Crystal record: RbKNiSb2 (Cmcm)

The starting structure is that of K2PdAs2 (Cmcm), with Pd replaced by Ni, the K on one of its sites replaced by Rb, and As replaced by Sb.

VASP relaxed the atoms and the lattice in PBE, with PBE PAW potentials (K_sv, Ni_pv, Rb_sv, Sb), a 520 eV cutoff, Gaussian smearing of 0.1 eV and 4×4×4 k-points along the computed cell's own vectors. The spins are collinear and spin–orbit coupling is left out, so no moment has an orbital part. An atom's moment is the part within a sphere round it, so the atoms' moments needn't add up to the cell's.

Computing times, on virtual CPUs of a shared Intel Xeon server
Method | k-points | Work | Runs | Total CPU time
PBE (VASP) | 4×4×4 | 1 cell of 10 atoms, relaxed | 7 | 7.1 h
A total includes any relaxation, mostly from another method's geometry, and further runs for band edges, spin states, other properties or references, whose cells and meshes can differ.

The PBE formation energy is against the pure elements, each relaxed by the same method, and has no fitted corrections. In a test on known compounds, such values lay typically 0.05 eV per atom from measured enthalpies, and over 0.18 in one case of ten. It doesn't show whether the crystal is stable against other compounds.

The crystal is orthorhombic (Cmcm). Its 10-atom cell in fractional coordinates:
a, b, c = 7.951, 7.951, 6.319 Å; α, β, γ = 90°, 90°, 123.8°
K 0.1988 0.8012 0.75
K 0.8012 0.1988 0.25
Ni 0 0 0
Ni 0 0 0.5
Rb 0.6112 0.3888 0.75
Rb 0.3888 0.6112 0.25
Sb 0.9104 0.7106 0.25
Sb 0.0896 0.2894 0.75
Sb 0.7106 0.9104 0.75
Sb 0.2894 0.0896 0.25

Spin moments in μB, in the same order of atoms:
PBE: 0.00 0.00 0.00 0.00 0.00 0.00 0.00 0.00 0.00 0.00

Net spin moment of the 10-atom cell: PBE gives 0.00 μB
Formation energy: PBE gives −0.347 eV/atom
Volume: PBE gives 33.20 Å³ per atom

In PBE the state given has no atom with a moment of 0.1 μB or more, and a gap at the computed k-points. Its spins started with sizes of 1.5 μB on Ni. The crystal was first relaxed from a start with parallel spins, and two other patterns of signs were then tried at that geometry. Both ended with much the same moments as the first. An order that wasn't tried may lie lower. The relaxation kept the symmetry of the atoms and their starting spins. Any distortions of under 0.02 Å were then averaged out.